Relaxed structures: In4PAs2Sb

Biaxial strain was applied to In4PAs2Sb in the (0001) plane. Positive strain is tensile. The atoms and the rest of the lattice relaxed, so that the only stress is the imposed one.

In4PAs2Sb (R3m), relaxed in r2SCAN+D4 (VASP):
{"group": "R3m", "cell": {"a": 4.346, "c": 42.704}, "sites": [["As", "3a", 0, 0, 0.316], ["As", "3a", 0, 0, 0.809], ["In", "3a", 0, 0, 0.0028], ["In", "3a", 0, 0, 0.2546], ["In", "3a", 0, 0, 0.4958], ["In", "3a", 0, 0, 0.7471], ["P", "3a", 0, 0, 0.0627], ["Sb", "3a", 0, 0, 0.5618]]}

In4PAs2Sb (R3m), relaxed in LDA (CP2K):
{"group": "R3m", "cell": {"a": 4.312, "c": 42.33}, "sites": [["As", "3a", 0, 0, 0.1909], ["As", "3a", 0, 0, 0.684], ["In", "3a", 0, 0, 0.2529], ["In", "3a", 0, 0, 0.5041], ["In", "3a", 0, 0, 0.7456], ["In", "3a", 0, 0, 0.9972], ["P", "3a", 0, 0, 0.9372], ["Sb", "3a", 0, 0, 0.4382]]}

In4PAs2Sb (R3m), +1% biaxial strain in the (0001) plane, relaxed in PBEsol (VASP):
{"group": "R3m", "cell": {"a": 4.387, "c": 42.406}, "sites": [["As", "3a", 0, 0, 0.1907], ["As", "3a", 0, 0, 0.6838], ["In", "3a", 0, 0, 0.2531], ["In", "3a", 0, 0, 0.5044], ["In", "3a", 0, 0, 0.7457], ["In", "3a", 0, 0, 0.9974], ["P", "3a", 0, 0, 0.937], ["Sb", "3a", 0, 0, 0.4379]]}

In4PAs2Sb (R3m), +1% biaxial strain in the (0001) plane, relaxed in r2SCAN+D4 (VASP):
{"group": "R3m", "cell": {"a": 4.387, "c": 42.481}, "sites": [["As", "3a", 0, 0, 0.3162], ["As", "3a", 0, 0, 0.8092], ["In", "3a", 0, 0, 0.0026], ["In", "3a", 0, 0, 0.2544], ["In", "3a", 0, 0, 0.4957], ["In", "3a", 0, 0, 0.747], ["P", "3a", 0, 0, 0.0629], ["Sb", "3a", 0, 0, 0.5621]]}

In4PAs2Sb (R3m), +1% biaxial strain in the (0001) plane, relaxed in LDA (CP2K):
{"group": "R3m", "cell": {"a": 4.355, "c": 42.067}, "sites": [["As", "3a", 0, 0, 0.3162], ["As", "3a", 0, 0, 0.8093], ["In", "3a", 0, 0, 0.0026], ["In", "3a", 0, 0, 0.2542], ["In", "3a", 0, 0, 0.4957], ["In", "3a", 0, 0, 0.7469], ["P", "3a", 0, 0, 0.063], ["Sb", "3a", 0, 0, 0.5621]]}

In4PAs2Sb (R3m), +2% biaxial strain in the (0001) plane, relaxed in PBEsol (VASP):
{"group": "R3m", "cell": {"a": 4.431, "c": 42.149}, "sites": [["As", "3a", 0, 0, 0.3164], ["As", "3a", 0, 0, 0.8095], ["In", "3a", 0, 0, 0.0025], ["In", "3a", 0, 0, 0.2541], ["In", "3a", 0, 0, 0.4954], ["In", "3a", 0, 0, 0.7467], ["P", "3a", 0, 0, 0.0632], ["Sb", "3a", 0, 0, 0.5623]]}

In4PAs2Sb (R3m), +2% biaxial strain in the (0001) plane, relaxed in r2SCAN+D4 (VASP):
{"group": "R3m", "cell": {"a": 4.43, "c": 42.211}, "sites": [["As", "3a", 0, 0, 0.1905], ["As", "3a", 0, 0, 0.6836], ["In", "3a", 0, 0, 0.2532], ["In", "3a", 0, 0, 0.5045], ["In", "3a", 0, 0, 0.746], ["In", "3a", 0, 0, 0.9976], ["P", "3a", 0, 0, 0.937], ["Sb", "3a", 0, 0, 0.4376]]}

In4PAs2Sb (R3m), +2% biaxial strain in the (0001) plane, relaxed in LDA (CP2K):
{"group": "R3m", "cell": {"a": 4.398, "c": 41.802}, "sites": [["As", "3a", 0, 0, 0.3164], ["As", "3a", 0, 0, 0.8095], ["In", "3a", 0, 0, 0.0024], ["In", "3a", 0, 0, 0.254], ["In", "3a", 0, 0, 0.4954], ["In", "3a", 0, 0, 0.7467], ["P", "3a", 0, 0, 0.0632], ["Sb", "3a", 0, 0, 0.5623]]}

In4PAs2Sb (R3m), +3% biaxial strain in the (0001) plane, relaxed in PBEsol (VASP):
{"group": "R3m", "cell": {"a": 4.474, "c": 41.88}, "sites": [["As", "3a", 0, 0, 0.3167], ["As", "3a", 0, 0, 0.8097], ["In", "3a", 0, 0, 0.0023], ["In", "3a", 0, 0, 0.2539], ["In", "3a", 0, 0, 0.4951], ["In", "3a", 0, 0, 0.7464], ["P", "3a", 0, 0, 0.0634], ["Sb", "3a", 0, 0, 0.5625]]}

In4PAs2Sb (R3m), +3% biaxial strain in the (0001) plane, relaxed in r2SCAN+D4 (VASP):
{"group": "R3m", "cell": {"a": 4.474, "c": 41.97}, "sites": [["As", "3a", 0, 0, 0.1903], ["As", "3a", 0, 0, 0.6835], ["In", "3a", 0, 0, 0.2533], ["In", "3a", 0, 0, 0.5047], ["In", "3a", 0, 0, 0.7462], ["In", "3a", 0, 0, 0.9978], ["P", "3a", 0, 0, 0.9368], ["Sb", "3a", 0, 0, 0.4374]]}

In4PAs2Sb (R3m), +3% biaxial strain in the (0001) plane, relaxed in LDA (CP2K):
{"group": "R3m", "cell": {"a": 4.441, "c": 41.531}, "sites": [["As", "3a", 0, 0, 0.3167], ["As", "3a", 0, 0, 0.8098], ["In", "3a", 0, 0, 0.0022], ["In", "3a", 0, 0, 0.2538], ["In", "3a", 0, 0, 0.4951], ["In", "3a", 0, 0, 0.7464], ["P", "3a", 0, 0, 0.0635], ["Sb", "3a", 0, 0, 0.5625]]}

In4PAs2Sb (R3m), +3% biaxial strain in the (0001) plane, other dimensions held, relaxed in PBEsol (VASP):
{"group": "R3m", "cell": {"a": 4.474, "c": 42.662}, "sites": [["As", "3a", 0, 0, 0.3163], ["As", "3a", 0, 0, 0.8094], ["In", "3a", 0, 0, 0.0025], ["In", "3a", 0, 0, 0.2541], ["In", "3a", 0, 0, 0.4955], ["In", "3a", 0, 0, 0.7468], ["P", "3a", 0, 0, 0.063], ["Sb", "3a", 0, 0, 0.5624]]}

In4PAs2Sb (R3m), +3% biaxial strain in the (0001) plane, other dimensions held, relaxed in r2SCAN+D4 (VASP):
{"group": "R3m", "cell": {"a": 4.474, "c": 42.733}, "sites": [["As", "3a", 0, 0, 0.1906], ["As", "3a", 0, 0, 0.6838], ["In", "3a", 0, 0, 0.2531], ["In", "3a", 0, 0, 0.5044], ["In", "3a", 0, 0, 0.7459], ["In", "3a", 0, 0, 0.9976], ["P", "3a", 0, 0, 0.9371], ["Sb", "3a", 0, 0, 0.4376]]}

In4PAs2Sb (R3m), +3% biaxial strain in the (0001) plane, other dimensions held, relaxed in LDA (CP2K):
{"group": "R3m", "cell": {"a": 4.441, "c": 42.333}, "sites": [["As", "3a", 0, 0, 0.3163], ["As", "3a", 0, 0, 0.8095], ["In", "3a", 0, 0, 0.0025], ["In", "3a", 0, 0, 0.254], ["In", "3a", 0, 0, 0.4955], ["In", "3a", 0, 0, 0.7468], ["P", "3a", 0, 0, 0.063], ["Sb", "3a", 0, 0, 0.5624]]}
